Relaxed structures: PdTe2

A uniaxial stress strained PdTe2 along [1-100]. Positive strain is tensile. The atoms and the rest of the lattice relaxed, so that the only stress is the imposed one.

PdTe2 (P-3m1), -2% uniaxial strain along [1-100], relaxed in PBEsol:
{"group": "C2/m", "cell": {"a": 6.85, "b": 4.065, "c": 5.126, "beta": 90.53}, "sites": [["Pd", "2a", 0, 0, 0], ["Te", "4i", 0.1637, 0.5, 0.2681]]}

PdTe2 (P-3m1), -1% uniaxial strain along [1-100], relaxed in PBEsol:
{"group": "C2/m", "cell": {"a": 6.92, "b": 4.051, "c": 5.107, "beta": 90.27}, "sites": [["Pd", "2a", 0, 0, 0], ["Te", "4i", 0.1652, 0.5, 0.2675]]}

PdTe2 (P-3m1), +1% uniaxial strain along [1-100], relaxed in PBEsol:
{"group": "C2/m", "cell": {"a": 7.059, "b": 4.019, "c": 5.069, "beta": 90.22}, "sites": [["Pd", "2a", 0, 0, 0], ["Te", "4i", 0.1685, 0.5, 0.7335]]}

PdTe2 (P-3m1), +2% uniaxial strain along [1-100], relaxed in PBEsol:
{"group": "C2/m", "cell": {"a": 7.129, "b": 3.998, "c": 5.058, "beta": 90.19}, "sites": [["Pd", "2a", 0, 0, 0], ["Te", "4i", 0.1719, 0.5, 0.7335]]}

PdTe2 (P-3m1), +2% uniaxial strain along [1-100], other dimensions held, relaxed in PBEsol:
{"group": "C2/m", "cell": {"a": 7.129, "b": 4.035, "c": 5.087, "beta": 90.0}, "sites": [["Pd", "2a", 0, 0, 0], ["Te", "4i", 0.1706, 0.5, 0.7361]]}
